Relaxed structures: Fe3Al

The amount of Ag in Fe3Al was varied, by putting it in place of one Al atom in cells of 32 and 16 atoms. In each cell the atoms and the lattice relaxed.

Fe3Al (Fm-3m), spin-polarized, relaxed in mBEEF (VASP) (doubtful):
{"group": "Fm-3m", "cell": {"a": 5.75}, "sites": [["Al", "4b", 0, 0, 0.5], ["Fe", "4a", 0, 0, 0], ["Fe", "8c", 0.25, 0.25, 0.25]]}

Ag substituting for Al in Fe3Al (Fm-3m), 12.5% Ag, spin-polarized, relaxed in PBEsol (our DFT code):
{"group": "Fm-3m", "cell": {"a": 11.376}, "sites": [["Ag", "4b", 0, 0, 0.5], ["Al", "4a", 0, 0, 0], ["Al", "24d", 0, 0.25, 0.25], ["Fe", "8c", 0.25, 0.25, 0.25], ["Fe", "24e", 0, 0, 0.2493], ["Fe", "32f", 0.1255, 0.1255, 0.1255], ["Fe", "32f", 0.1279, 0.1279, 0.3721]]}

Ag substituting for Al in Fe3Al (Fm-3m), 12.5% Ag, spin-polarized, relaxed in mBEEF (VASP):
{"group": "Fm-3m", "cell": {"a": 11.561}, "sites": [["Ag", "4b", 0, 0, 0.5], ["Al", "4a", 0, 0, 0], ["Al", "24d", 0, 0.25, 0.25], ["Fe", "8c", 0.25, 0.25, 0.25], ["Fe", "24e", 0, 0, 0.2485], ["Fe", "32f", 0.1255, 0.1255, 0.1255], ["Fe", "32f", 0.1273, 0.1273, 0.3727]]}

Ag substituting for Al in Fe3Al (Fm-3m), 25% Ag, spin-polarized, relaxed in PBEsol (our DFT code):
{"group": "Pm-3m", "cell": {"a": 5.715}, "sites": [["Ag", "1b", 0.5, 0.5, 0.5], ["Al", "3d", 0, 0, 0.5], ["Fe", "1a", 0, 0, 0], ["Fe", "3c", 0, 0.5, 0.5], ["Fe", "8g", 0.2438, 0.2438, 0.2438]]}

Ag substituting for Al in Fe3Al (Fm-3m), 25% Ag, spin-polarized, relaxed in mBEEF (VASP):
{"group": "Pm-3m", "cell": {"a": 5.805}, "sites": [["Ag", "1b", 0.5, 0.5, 0.5], ["Al", "3d", 0, 0, 0.5], ["Fe", "1a", 0, 0, 0], ["Fe", "3c", 0, 0.5, 0.5], ["Fe", "8g", 0.2449, 0.2449, 0.2449]]}
